Relaxed structures: WMoTe4

The amount of P in WMoTe4 was varied, by putting it in place of one Te atom (site 2 of 4) in cells of 36 and 12 atoms. In each cell the atoms and the lattice relaxed.

P substituting for Te (site 2 of 4) in WMoTe4 (P-3m1), 4.17% P, relaxed in rVV10:
{"group": "P31m", "cell": {"a": 6.219, "c": 28.202}, "sites": [["Mo", "1a", 0, 0, 0.1217], ["Mo", "2b", "1/3", "2/3", 0.1211], ["Mo", "3c", 0, 0.3162, 0.8802], ["P", "1a", 0, 0, 0.931], ["Te", "1a", 0, 0, 0.3088], ["Te", "1a", 0, 0, 0.4389], ["Te", "1a", 0, 0, 0.8113], ["Te", "2b", "1/3", "2/3", 0.3089], ["Te", "2b", "1/3", "2/3", 0.4389], ["Te", "2b", "1/3", "2/3", 0.8165], ["Te", "2b", "1/3", "2/3", 0.9428], ["Te", "3c", 0, 0.3311, 0.0566], ["Te", "3c", 0, 0.3331, 0.5619], ["Te", "3c", 0, 0.3339, 0.6919], ["Te", "3c", 0, 0.3341, 0.1861], ["W", "1a", 0, 0, 0.6269], ["W", "2b", "1/3", "2/3", 0.6268], ["W", "3c", 0, 0.3332, 0.3738]]}

P substituting for Te (site 2 of 4) in WMoTe4 (P-3m1), 12.5% P, relaxed in rVV10:
12
Lattice="3.5745 0 0 -1.7873 3.0956 0 0 0 27.8468" pbc="T T T"
P 1.787 1.032 1.822
Mo 0 2.064 3.133
Te 1.787 1.032 5.029
Te 0 2.064 8.47
W 1.787 1.032 10.308
Te 0 2.064 12.149
Te 1.787 1.032 15.621
W 0 2.064 17.459
Te 1.787 1.032 19.3
Te 0 2.064 22.764
Mo 1.787 1.032 24.596
Te 0 2.064 26.431
